Crystal record: KScZn2F8 (Cm)

The starting structure is that of BaMgF4 (Cmc2_1), with Ba replaced by equal parts of K and Sc and Mg replaced by Zn in one ordered arrangement.

We optimised the atoms and lattice with plane-wave PBE in GPAW, keeping the symmetry. We then ran r2SCAN (VASP) on the result. For comparison we relaxed it with the machine-learned potential PET-MAD-S 1.6.

Computing times, on virtual CPUs of a shared server
Method | k-points | One run
PBE (GPAW) | 6×6×4 | 3.5 min on 4 CPUs
r2SCAN (VASP) | 6×6×4 | not given
PET-MAD-S 1.6 | n/a | under 1 s on 1 CPU
One run is the wall time to compute the 12-atom cell from scratch, at fixed geometry with those k-points, plus any analysis of its bands, orbitals and charges, which differs between methods.

A machine-learned potential finds that this structure, once disturbed, distorts and gains at least 31 meV per atom. In PBE, the valence edge lies off the points of symmetry and was only roughly located, which at times puts the hole mass 10% or more off.

The crystal is monoclinic (Cm). Its primitive cell in extended XYZ format, in Å:
12
Lattice="7.9147 -1.9304 -0.14 7.9147 1.9304 -0.14 -0.1117 0 5.6478" pbc="T T T"
F 9.805 0 1.4
F 6.295 0 3.74
F 3.199 0 2.625
F 12.131 0 4.792
F 15.265 0 -0.207
F 0.302 0 2.642
F 12.822 0 2.275
F 2.128 0 4.879
K 5.505 0 0.711
Sc 11.044 0 3.209
Zn 1.264 0 0.917
Zn 14.58 0 3.523

Sc has 5 F at 1.92 to 2.19 Å.

At 0 K, PET-MAD-S 1.6 finds it unstable, with imaginary vibration at the zone centre (down to 104i cm⁻¹).

Property | Method and value
Band gap (eV) | PBE gives 4.17, r2SCAN gives 4.76
Formation energy (eV/atom) | PBE gives −2.839, PET-MAD-S 1.6 gives −3.158
Volume per atom (Å³) | PBE gives 14.38, PET-MAD-S 1.6 gives 13.30
Harmonic-mean electron mass (m_e) | PBE gives 0.636
Harmonic-mean hole mass (m_e) | PBE gives 5.94

In PBE the gap is indirect; the valence edge is mainly F p and Zn d.